Relaxed structures: MgFeO3

In MgFeO3, every Fe atom was replaced by Ru or Os. Each began in the structure of MgFeO3, and the atoms and the lattice relaxed within its symmetry.

MgRuO3 (R-3), held on the lattice of MgFeO3, spin-polarized, relaxed in PBE (VASP):
{"group": "R-3", "cell": {"a": 4.954, "c": 13.71}, "sites": [["Mg", "6c", 0, 0, 0.1472], ["O", "18f", 0.0053, 0.6889, 0.25], ["Ru", "6c", 0, 0, 0.3424]]}
